Relaxed structures: PdSe6Br2

In PdSe6Br2, one Br atom in 6 was replaced by S, Cl or Te. All runs used one cell of 27 atoms, in which the atoms and the lattice relaxed.

S substituting for Br in PdSe6Br2 (P-1), 1 in 6, spin-polarized, relaxed in r2SCAN+D3(BJ):
27
Lattice="-3.5728 4.3171 -7.2721 -4.0545 3.1064 7.3427 5.6318 7.3978 -0.1885" pbc="T T T"
Se 1.245 8.674 -5.645
Se 2.458 10.723 -5.263
Se -2.265 7.328 -3.828
Se 2.03 7.454 -3.818
Se 1.181 11.815 -3.571
Se -3.643 8.394 -2.185
Se 0.638 8.394 -2.219
Se -2.434 10.444 -1.817
Se -3.113 3.913 -1.513
S -1.866 5.673 -1.114
Br 2.763 5.743 -1.091
Br -0.571 13.157 -1.005
Pd -3.205 7.256 -0.097
Pd 1.152 7.342 -0.146
Pd -0.056 0.058 0.058
Br -0.42 8.977 0.8
Br -1.597 1.755 0.931
Br -4.622 9.051 0.955
Se 0.498 4.258 1.638
Se -4.16 4.209 1.806
Se -2.726 6.124 2.002
Se 1.687 6.312 2.001
Se -3.32 3.024 3.627
Se 0.303 7.339 3.656
Se -3.872 7.401 3.675
Se -4.528 4.261 5.282
Se -3.129 6.204 5.539

S substituting for Br in PdSe6Br2 (P-1), 1 in 6, spin-polarized, relaxed in rVV10:
27
Lattice="-3.2297 4.289 -7.2594 -4.2246 3.024 7.5679 5.7371 7.5231 -0.4026" pbc="T T T"
Se 1.534 8.662 -5.814
Se 2.825 10.75 -5.434
Se 2.309 7.443 -3.91
Se -2.013 7.25 -3.769
Se 1.493 11.948 -3.77
Se 0.875 8.52 -2.337
Se -3.399 8.426 -2.125
Se -2.091 10.51 -1.757
Se -2.943 3.84 -1.416
Br 2.881 5.726 -1.147
S -1.642 5.628 -0.998
Br -0.253 13.104 -1.019
Pd 5.691 7.553 -0.369
Pd 1.261 7.402 -0.205
Pd -3.026 7.247 0.011
Br -0.296 9.117 0.756
Br -1.624 1.752 0.93
Br -4.517 9.064 1.053
Se 0.394 4.224 1.618
Se -4.13 4.116 1.899
Se 1.684 6.316 1.985
Se -2.65 6.084 2.171
Se 0.291 7.453 3.638
Se -3.315 2.909 3.794
Se -3.89 7.424 3.815
Se -4.605 4.199 5.431
Se -3.166 6.203 5.747

Cl substituting for Br in PdSe6Br2 (P-1), 1 in 6, relaxed in r2SCAN+D3(BJ):
27
Lattice="-3.6232 4.2861 -7.3072 -3.9198 3.1875 7.3548 5.6126 7.4916 -0.0547" pbc="T T T"
Se 1.186 8.661 -5.597
Se 2.48 10.662 -5.276
Se 2.014 7.452 -3.783
Se -2.369 7.446 -3.739
Se 1.213 11.803 -3.597
Se -3.644 8.59 -2.074
Se 0.746 8.595 -2.108
Se -2.352 10.592 -1.75
Se 2.038 10.594 -1.785
Br 2.705 5.789 -1.012
Cl -1.737 5.889 -0.976
Br -0.438 13.272 -1.002
Pd -3.144 7.473 0.006
Pd 1.224 7.481 -0.021
Pd -1.929 14.957 -0.011
Br -1.49 1.673 0.993
Br -4.635 9.148 1.002
Br -0.26 9.172 0.969
Se 0.435 4.362 1.747
Se -3.938 4.373 1.77
Se -2.663 6.378 2.106
Se 1.713 6.375 2.069
Se -3.121 3.163 3.591
Se 0.442 7.513 3.743
Se -3.956 7.506 3.778
Se -4.408 4.288 5.261
Se -3.14 6.306 5.599

Cl substituting for Br in PdSe6Br2 (P-1), 1 in 6, relaxed in rVV10:
27
Lattice="-3.2126 4.2535 -7.2583 -4.1171 3.0934 7.5827 5.7367 7.6496 -0.3051" pbc="T T T"
Se 1.523 8.706 -5.781
Se 2.896 10.735 -5.416
Se 2.328 7.469 -3.889
Se 1.59 11.985 -3.76
Se -2.019 7.369 -3.68
Se 1.026 8.726 -2.24
Se -3.338 8.606 -2.031
Se 2.398 10.75 -1.873
Se -1.977 10.646 -1.668
Br 2.87 5.803 -1.098
Br -0.087 13.247 -0.985
Cl -1.536 5.786 -0.88
Pd 1.375 7.551 -0.096
Pd -1.59 14.989 0.019
Pd -2.953 7.429 0.104
Br -0.126 9.294 0.905
Br -1.5 1.733 1.007
Br -4.457 9.162 1.107
Se 0.397 4.341 1.681
Se -3.955 4.247 1.893
Se 1.743 6.391 2.05
Se -2.598 6.282 2.265
Se 0.42 7.624 3.701
Se -3.154 3.013 3.789
Se -3.939 7.521 3.907
Se -4.488 4.245 5.432
Se -3.15 6.3 5.807

Te substituting for Br in PdSe6Br2 (P-1), 1 in 6, spin-polarized, relaxed in r2SCAN+D3(BJ):
27
Lattice="-3.5791 4.3316 -7.2959 -4.0061 3.2207 7.4041 5.5317 7.4625 -0.1221" pbc="T T T"
Se 1.142 8.723 -5.626
Se 2.371 10.768 -5.249
Se -2.283 7.443 -3.751
Se 1.931 7.476 -3.818
Se 1.128 11.934 -3.574
Se 0.595 8.471 -2.196
Se -3.624 8.539 -2.096
Se -2.424 10.604 -1.773
Se -3.245 3.795 -1.548
Br 2.666 5.776 -1.065
Te -1.587 5.723 -0.992
Br -0.616 13.368 -0.939
Pd 1.074 7.403 -0.112
Pd 5.472 7.507 -0.081
Pd -3.203 7.467 0.022
Br -0.401 9.126 0.855
Br -1.615 1.723 0.952
Br -4.709 9.235 1.044
Se 0.36 4.324 1.728
Se -4.105 4.339 1.84
Se 1.594 6.352 2.037
Se -2.712 6.286 2.076
Se -3.285 3.149 3.665
Se 0.304 7.463 3.715
Se -3.898 7.529 3.77
Se -4.505 4.362 5.331
Se -3.118 6.307 5.608

Te substituting for Br in PdSe6Br2 (P-1), 1 in 6, spin-polarized, relaxed in rVV10:
27
Lattice="-3.1871 4.297 -7.2745 -4.2029 3.111 7.6443 5.6659 7.5972 -0.3695" pbc="T T T"
Se 1.482 8.716 -5.816
Se 2.794 10.799 -5.45
Se 2.267 7.485 -3.916
Se 1.492 12.057 -3.797
Se -1.97 7.343 -3.667
Se 0.88 8.608 -2.324
Se -3.332 8.545 -2.042
Se -2.043 10.66 -1.703
Se -3.066 3.658 -1.469
Br 2.834 5.78 -1.125
Br -0.236 13.297 -0.957
Te -1.331 5.675 -0.894
Pd 5.619 7.622 -0.358
Pd 1.199 7.459 -0.181
Pd -3.006 7.428 0.138
Br -0.263 9.255 0.811
Br -1.635 1.737 0.949
Br -4.574 9.229 1.163
Se 0.216 4.31 1.659
Se -4.079 4.218 1.942
Se 1.576 6.326 2.022
Se -2.639 6.214 2.262
Se 0.289 7.57 3.697
Se -3.286 2.998 3.84
Se -3.906 7.529 3.917
Se -4.57 4.285 5.486
Se -3.124 6.269 5.818
